Relaxed structures: CdIn2SiO6

In CdIn2SiO6, every Si atom was replaced by Ge or Sn. Each began in the structure of CdIn2SiO6, and the atoms and the lattice relaxed within its symmetry.

CdIn2SiO6 (R-3), relaxed in r2SCAN (VASP):
{"group": "R-3", "cell": {"a": 5.451, "c": 13.318}, "sites": [["Cd", "3a", 0, 0, 0], ["In", "6c", 0, 0, 0.2796], ["O", "18f", 0.008, 0.2705, 0.5805], ["Si", "3b", 0, 0, 0.5]]}

CdIn2SiO6 (R-3), relaxed in LDA (GPAW):
{"group": "R-3", "cell": {"a": 5.385, "c": 13.168}, "sites": [["Cd", "3a", 0, 0, 0], ["In", "6c", 0, 0, 0.2794], ["O", "18f", 0.0098, 0.2736, 0.5812], ["Si", "3b", 0, 0, 0.5]]}

CdIn2SiO6 (R-3), relaxed in TM (VASP):
{"group": "R-3", "cell": {"a": 5.468, "c": 13.287}, "sites": [["Cd", "3a", 0, 0, 0], ["In", "6c", 0, 0, 0.2787], ["O", "18f", 0.0107, 0.272, 0.5805], ["Si", "3b", 0, 0, 0.5]]}

CdIn2SiO6 (R-3), relaxed in PBEsol+D3 (SIESTA):
{"group": "R-3", "cell": {"a": 5.453, "c": 13.214}, "sites": [["Cd", "3a", 0, 0, 0], ["In", "6c", 0, 0, 0.2767], ["O", "18f", 0.0133, 0.2748, 0.5808], ["Si", "3b", 0, 0, 0.5]]}

CdIn2GeO6 (R-3), relaxed in r2SCAN (VASP):
{"group": "R-3", "cell": {"a": 5.53, "c": 13.785}, "sites": [["Cd", "3a", 0, 0, 0], ["Ge", "3b", 0, 0, 0.5], ["In", "6c", 0, 0, 0.2849], ["O", "18f", 0.006, 0.2779, 0.5838]]}

CdIn2GeO6 (R-3), relaxed in LDA (GPAW):
{"group": "R-3", "cell": {"a": 5.458, "c": 13.627}, "sites": [["Cd", "3a", 0, 0, 0], ["Ge", "3b", 0, 0, 0.5], ["In", "6c", 0, 0, 0.2848], ["O", "18f", 0.0083, 0.281, 0.5845]]}

CdIn2GeO6 (R-3), relaxed in TM (VASP):
{"group": "R-3", "cell": {"a": 5.549, "c": 13.761}, "sites": [["Cd", "3a", 0, 0, 0], ["Ge", "3b", 0, 0, 0.5], ["In", "6c", 0, 0, 0.2839], ["O", "18f", 0.0086, 0.7288, 0.5839]]}

CdIn2GeO6 (R-3), relaxed in PBEsol+D3 (SIESTA):
{"group": "R-3", "cell": {"a": 5.542, "c": 13.727}, "sites": [["Cd", "3a", 0, 0, 0], ["Ge", "3b", 0, 0, 0.5], ["In", "6c", 0, 0, 0.2828], ["O", "18f", 0.0113, 0.283, 0.5846]]}

CdIn2SnO6 (R-3), relaxed in r2SCAN (VASP):
{"group": "R-3", "cell": {"a": 5.612, "c": 14.82}, "sites": [["Cd", "3a", 0, 0, 0], ["In", "6c", 0, 0, 0.2941], ["O", "18f", 0.0015, 0.7151, 0.5891], ["Sn", "3b", 0, 0, 0.5]]}

CdIn2SnO6 (R-3), relaxed in LDA (GPAW):
{"group": "R-3", "cell": {"a": 5.528, "c": 14.623}, "sites": [["Cd", "3a", 0, 0, 0], ["In", "6c", 0, 0, 0.2939], ["O", "18f", 0.0042, 0.2886, 0.5894], ["Sn", "3b", 0, 0, 0.5]]}

CdIn2SnO6 (R-3), relaxed in TM (VASP):
{"group": "R-3", "cell": {"a": 5.629, "c": 14.824}, "sites": [["Cd", "3a", 0, 0, 0], ["In", "6c", 0, 0, 0.2938], ["O", "18f", 0.0041, 0.2885, 0.5891], ["Sn", "3b", 0, 0, 0.5]]}

CdIn2SnO6 (R-3), relaxed in PBEsol+D3 (SIESTA):
{"group": "R-3", "cell": {"a": 5.626, "c": 14.755}, "sites": [["Cd", "3a", 0, 0, 0], ["In", "6c", 0, 0, 0.292], ["O", "18f", 0.0071, 0.716, 0.5899], ["Sn", "3b", 0, 0, 0.5]]}

CdIn2GeO6 (R-3), held on the lattice of CdIn2SiO6, relaxed in r2SCAN (VASP):
{"group": "R-3", "cell": {"a": 5.451, "c": 13.318}, "sites": [["Cd", "3a", 0, 0, 0], ["Ge", "3b", 0, 0, 0.5], ["In", "6c", 0, 0, 0.2796], ["O", "18f", 0.0107, 0.2824, 0.5833]]}

CdIn2GeO6 (R-3), held on the lattice of CdIn2SiO6, relaxed in PBEsol (VASP):
{"group": "R-3", "cell": {"a": 5.449, "c": 13.319}, "sites": [["Cd", "3a", 0, 0, 0], ["Ge", "3b", 0, 0, 0.5], ["In", "6c", 0, 0, 0.2799], ["O", "18f", 0.0116, 0.2835, 0.5836]]}

CdIn2GeO6 (R-3), held on the lattice of CdIn2SiO6, relaxed in LDA (GPAW):
{"group": "R-3", "cell": {"a": 5.386, "c": 13.165}, "sites": [["Cd", "3a", 0, 0, 0], ["Ge", "3b", 0, 0, 0.5], ["In", "6c", 0, 0, 0.2792], ["O", "18f", 0.0126, 0.2854, 0.584]]}

CdIn2GeO6 (R-3), held on the lattice of CdIn2SiO6, relaxed in TM (VASP):
{"group": "R-3", "cell": {"a": 5.468, "c": 13.286}, "sites": [["Cd", "3a", 0, 0, 0], ["Ge", "3b", 0, 0, 0.5], ["In", "6c", 0, 0, 0.2782], ["O", "18f", 0.0132, 0.2842, 0.5834]]}

CdIn2GeO6 (R-3), held on the lattice of CdIn2SiO6, relaxed in PBEsol+D3 (SIESTA):
{"group": "R-3", "cell": {"a": 5.453, "c": 13.214}, "sites": [["Cd", "3a", 0, 0, 0], ["Ge", "3b", 0, 0, 0.5], ["In", "6c", 0, 0, 0.2766], ["O", "18f", 0.0159, 0.2874, 0.5839]]}
